Relaxed structures: YSi2TaO8

Shear strain was applied to YSi2TaO8 between [001] and [110]. The strain is the decrease of the right angle between them, in hundredths of a radian. Only the atoms relaxed in the strained cells.

YSi2TaO8 (I-4m2), +1.5% shear strain between [001] and [110], relaxed in PBEsol (VASP):
{"group": "C2", "cell": {"a": 5.944, "b": 9.425, "c": 5.534, "beta": 121.62}, "sites": [["O", "4c", 0.0712, 0.8474, 0.3036], ["O", "4c", 0.1063, 0.4132, 0.8261], ["O", "4c", 0.2212, 0.0874, 0.8255], ["O", "4c", 0.2334, 0.1521, 0.3059], ["Si", "2a", 0, 0.5011, 0], ["Si", "2b", 0, 0.7488, 0.5], ["Ta", "2a", 0, 0.9995, 0], ["Y", "2b", 0, 0.2503, 0.5]]}

YSi2TaO8 (I-4m2), +3% shear strain between [001] and [110], relaxed in PBEsol (VASP):
{"group": "C2", "cell": {"a": 5.944, "b": 9.425, "c": 5.496, "beta": 121.0}, "sites": [["O", "4c", 0.0704, 0.8471, 0.3024], ["O", "4c", 0.1073, 0.4135, 0.8264], ["O", "4c", 0.2219, 0.0877, 0.8251], ["O", "4c", 0.2339, 0.1519, 0.3071], ["Si", "2a", 0, 0.5022, 0], ["Si", "2b", 0, 0.7477, 0.5], ["Ta", "2a", 0, 0.999, 0], ["Y", "2b", 0, 0.2507, 0.5]]}

YSi2TaO8 (I-4m2), +4.5% shear strain between [001] and [110], relaxed in PBEsol (VASP):
{"group": "C2", "cell": {"a": 5.945, "b": 9.425, "c": 5.459, "beta": 120.38}, "sites": [["O", "4c", 0.0695, 0.8469, 0.3011], ["O", "4c", 0.1083, 0.4138, 0.8267], ["O", "4c", 0.2226, 0.088, 0.8247], ["O", "4c", 0.2345, 0.1517, 0.3082], ["Si", "2a", 0, 0.5032, 0], ["Si", "2b", 0, 0.7465, 0.5], ["Ta", "2a", 0, 0.9985, 0], ["Y", "2b", 0, 0.251, 0.5]]}
